Relaxed structures: LaZn2As2

The outermost plane of Zn on both faces of a (10-11) film of LaZn2As2 was replaced by Li, Mg or Ga. The film has 15 atoms in its cell. They relaxed, at the in-plane lattice that an earlier step gave it.

A (10-11) film of LaZn2As2, about 10 Å thick (on the ordered crystal's own axes), relaxed in PBEsol:
15
Lattice="4.26 0 0 -2.13 7.7267 0 0 0 21.5234" pbc="T T F"
As 2.13 7.433 7.206
Zn 0 6.272 7.261
As 0 3.905 7.545
La 2.13 1.823 7.718
Zn 2.13 4.908 8.558
Zn 0 0.245 9.674
As 2.13 1.271 10.616
La 0 3.523 10.762
As 2.13 5.776 10.907
Zn 0 6.802 11.849
Zn 2.13 2.139 12.965
La 2.13 5.224 13.805
As 0 3.141 13.979
Zn 0 0.775 14.262
As 0 7.34 14.317

A (10-11) film of LaZn2As2, about 10 Å thick (on the ordered crystal's own axes), relaxed in r2SCAN:
15
Lattice="4.26 0 0 -2.13 7.7267 0 0 0 21.5234" pbc="T T F"
Zn 0 6.261 7.037
As 2.13 7.414 7.154
As 0 3.933 7.507
La 2.13 1.843 7.672
Zn 2.13 4.968 8.527
Zn 0 0.218 9.648
As 2.13 1.267 10.598
La 0 3.523 10.762
As 2.13 5.779 10.925
Zn 0 6.828 11.875
Zn 2.13 2.079 12.996
La 2.13 5.203 13.852
As 0 3.113 14.016
As 0 7.359 14.37
Zn 0 0.785 14.487

A (10-11) film of LaZn2As2, about 10 Å thick (on the ordered crystal's own axes), with Li for the outermost Zn, relaxed in PBEsol:
15
Lattice="4.26 0 0 -2.13 7.7267 0 0 0 20.1115" pbc="T T F"
Li 0 6.205 6.104
As 2.13 7.448 6.592
La 2.13 1.8 6.968
As 0 3.877 7.027
Zn 2.13 5.119 7.669
Zn 0 0.214 9.016
As 2.13 1.32 9.886
La 0 3.523 10.056
As 2.13 5.726 10.225
Zn 0 6.832 11.096
Zn 2.13 1.927 12.442
As 0 3.169 13.084
La 2.13 5.246 13.144
As 0 7.325 13.52
Li 0 0.841 14.007

A (10-11) film of LaZn2As2, about 10 Å thick (on the ordered crystal's own axes), with Li for the outermost Zn, relaxed in r2SCAN:
15
Lattice="4.26 0 0 -2.13 7.7267 0 0 0 20.1115" pbc="T T F"
Li 0 6.216 5.982
As 2.13 7.458 6.514
La 2.13 1.826 6.91
As 0 3.931 6.996
Zn 2.13 5.168 7.633
Zn 0 0.174 8.964
As 2.13 1.3 9.851
La 0 3.523 10.056
As 2.13 5.746 10.261
Zn 0 6.872 11.147
Zn 2.13 1.878 12.479
As 0 3.115 13.116
La 2.13 5.22 13.201
As 0 7.314 13.598
Li 0 0.83 14.13

A (10-11) film of LaZn2As2, about 10 Å thick (on the ordered crystal's own axes), with Mg for the outermost Zn, relaxed in PBEsol:
15
Lattice="4.26 0 0 -2.13 7.7267 0 0 0 20.1115" pbc="T T F"
Mg 0 6.138 5.889
As 2.13 7.399 6.484
As 0 3.82 6.87
La 2.13 1.782 7.061
Zn 2.13 5.005 7.74
Zn 0 0.253 9.001
As 2.13 1.291 9.965
La 0 3.523 10.056
As 2.13 5.755 10.147
Zn 0 6.793 11.11
Zn 2.13 2.041 12.371
La 2.13 5.264 13.051
As 0 3.226 13.242
As 0 7.374 13.627
Mg 0 0.908 14.222

A (10-11) film of LaZn2As2, about 10 Å thick (on the ordered crystal's own axes), with Mg for the outermost Zn, relaxed in r2SCAN:
15
Lattice="4.26 0 0 -2.13 7.7267 0 0 0 20.1115" pbc="T T F"
Mg 0 6.113 5.776
As 2.13 7.36 6.385
As 0 3.829 6.819
La 2.13 1.771 7.025
Zn 2.13 5.036 7.7
Zn 0 0.234 8.972
As 2.13 1.288 9.972
La 0 3.523 10.056
As 2.13 5.758 10.139
Zn 0 6.812 11.14
Zn 2.13 2.01 12.412
La 2.13 5.275 13.086
As 0 3.217 13.292
As 0 7.413 13.726
Mg 0 0.933 14.335

A (10-11) film of LaZn2As2, about 10 Å thick (on the ordered crystal's own axes), with Ga for the outermost Zn, relaxed in PBEsol:
15
Lattice="4.26 0 0 -2.13 7.7267 0 0 0 20.1115" pbc="T T F"
Ga 0 6.096 5.398
As 2.13 7.348 6.623
La 2.13 1.754 6.963
As 0 3.837 6.973
Zn 2.13 5.05 7.688
Zn 0 0.215 9.04
As 2.13 1.335 9.901
La 0 3.523 10.056
As 2.13 5.711 10.211
Zn 0 6.831 11.072
Zn 2.13 1.996 12.423
As 0 3.209 13.138
La 2.13 5.292 13.149
As 0 7.425 13.489
Ga 0 0.95 14.714

A (10-11) film of LaZn2As2, about 10 Å thick (on the ordered crystal's own axes), with Ga for the outermost Zn, relaxed in r2SCAN:
15
Lattice="4.26 0 0 -2.13 7.7267 0 0 0 20.1115" pbc="T T F"
Ga 0 6.103 5.242
As 2.13 7.371 6.537
La 2.13 1.785 6.894
As 0 3.908 6.951
Zn 2.13 5.115 7.657
Zn 0 0.169 8.981
As 2.13 1.314 9.854
La 0 3.523 10.056
As 2.13 5.732 10.257
Zn 0 6.877 11.13
Zn 2.13 1.931 12.455
As 0 3.139 13.161
La 2.13 5.261 13.218
As 0 7.402 13.574
Ga 0 0.943 14.869
